Orthorhombic Mo2Ni6P3 from first principles

The starting structure is Materials Project mp-630883.

VASP relaxed the atoms and the lattice in PBE, with PBE PAW potentials (P, Ni_pv, Mo_pv), a 520 eV cutoff, Gaussian smearing of 0.1 eV and 8×2×5 k-points along the computed cell's own vectors. The spins are collinear and spin–orbit coupling is left out, so no moment has an orbital part. An atom's moment is the part within a sphere round it, so the atoms' moments needn't add up to the cell's.

Computing times, on virtual CPUs of a shared Intel Xeon server
Method | k-points | Work | Runs | Total CPU time
PBE (VASP) | 8×2×5 | 1 cell of 22 atoms, relaxed | 4 | 4.6 h
A total includes any relaxation, mostly from another method's geometry, and further runs for band edges, spin states, other properties or references, whose cells and meshes can differ.

The PBE formation energy is against the pure elements, each relaxed by the same method, and has no fitted corrections. In a test on known compounds, such values lay typically 0.05 eV per atom from measured enthalpies, and over 0.18 in one case of ten. It doesn't show whether the crystal is stable against other compounds.

The crystal is orthorhombic (Pmmn). Its 22-atom cell in fractional coordinates:
a, b, c = 3.526, 12.894, 5.674 Å; α, β, γ = 90°, 90°, 90°
P 0 0.3617 0.8233
P 0.5 0.8617 0.1767
P 0 0 0.6767
P 0.5 0.5 0.3233
P 0.5 0.1383 0.1767
P 0 0.6383 0.8233
Ni 0.5 0.0986 0.5497
Ni 0.5 0 0.9412
Ni 0.5 0.7107 0.6375
Ni 0 0.5 0.0588
Ni 0 0.7893 0.3625
Ni 0 0.2107 0.3625
Ni 0.5 0.5 0.7256
Ni 0 0 0.2744
Ni 0.5 0.9014 0.5497
Ni 0.5 0.2893 0.6375
Ni 0 0.5986 0.4503
Ni 0 0.4014 0.4503
Mo 0.5 0.6678 0.1164
Mo 0 0.8322 0.8836
Mo 0 0.1678 0.8836
Mo 0.5 0.3322 0.1164

Spin moments in μB, in the same order of atoms:
PBE: 0.00 0.00 0.00 0.00 0.00 0.00 0.00 0.00 0.00 0.00 0.00 0.00 0.00 0.00 0.00 0.00 0.00 0.00 0.00 0.00 0.00 0.00

Property | Method and value
Net spin moment of the 22-atom cell | PBE gives 0.00 μB
Formation energy | PBE gives −0.483 eV/atom
Volume | PBE gives 11.73 Å³ per atom

In PBE the state given has no atom with a moment of 0.1 μB or more, and no gap or one of under 0.1 eV. Its spins started with sizes of 1.5 μB on Ni. The crystal was first relaxed from a start with parallel spins, and two other patterns of signs were then tried at that geometry. Both ended with much the same moments as the first. An order that wasn't tried may lie lower. The relaxation kept the symmetry of the atoms and their starting spins. Any distortions of under 0.02 Å were then averaged out.